Relaxed structures: HfZrTi2O8

In HfZrTi2O8, every Ti atom was replaced by Si, V or Sn. Each began in the structure of HfZrTi2O8, and the atoms and the lattice relaxed within its symmetry.

HfZrSi2O8 (P422), relaxed in r2SCAN (VASP):
{"group": "P422", "cell": {"a": 5.07, "c": 4.501}, "sites": [["Hf", "1d", 0.5, 0.5, 0.5], ["O", "8p", 0.1749, 0.3284, 0.755], ["Si", "2e", 0, 0.5, 0], ["Zr", "1b", 0, 0, 0.5]]}

HfZrSi2O8 (P422), relaxed in PBEsol (GPAW):
{"group": "P422", "cell": {"a": 5.058, "c": 4.522}, "sites": [["Hf", "1d", 0.5, 0.5, 0.5], ["O", "8p", 0.1761, 0.3249, 0.7536], ["Si", "2e", 0, 0.5, 0], ["Zr", "1b", 0, 0, 0.5]]}

HfZrV2O8 (P422), spin-polarized, unstable to distortion according to a learned potential, relaxed in r2SCAN (VASP):
{"group": "P422", "cell": {"a": 5.066, "c": 4.835}, "sites": [["Hf", "1d", 0.5, 0.5, 0.5], ["O", "8p", 0.1891, 0.3145, 0.7425], ["V", "2e", 0, 0.5, 0], ["Zr", "1b", 0, 0, 0.5]]}

HfZrSn2O8 (P422), unstable to distortion according to a learned potential, relaxed in r2SCAN (VASP):
{"group": "P422", "cell": {"a": 5.163, "c": 5.035}, "sites": [["Hf", "1d", 0.5, 0.5, 0.5], ["O", "8p", 0.2072, 0.2959, 0.7384], ["Sn", "2e", 0, 0.5, 0], ["Zr", "1b", 0, 0, 0.5]]}

HfZrSi2O8 (P422), held on the lattice of HfZrTi2O8, relaxed in r2SCAN (VASP):
{"group": "P422", "cell": {"a": 5.069, "c": 4.876}, "sites": [["Hf", "1d", 0.5, 0.5, 0.5], ["O", "8p", 0.1746, 0.3286, 0.7591], ["Si", "2e", 0, 0.5, 0], ["Zr", "1b", 0, 0, 0.5]]}

HfZrSi2O8 (P422), held on the lattice of HfZrTi2O8, relaxed in PBEsol (GPAW):
{"group": "P422", "cell": {"a": 5.052, "c": 4.867}, "sites": [["Hf", "1d", 0.5, 0.5, 0.5], ["O", "8p", 0.1761, 0.325, 0.7573], ["Si", "2e", 0, 0.5, 0], ["Zr", "1b", 0, 0, 0.5]]}
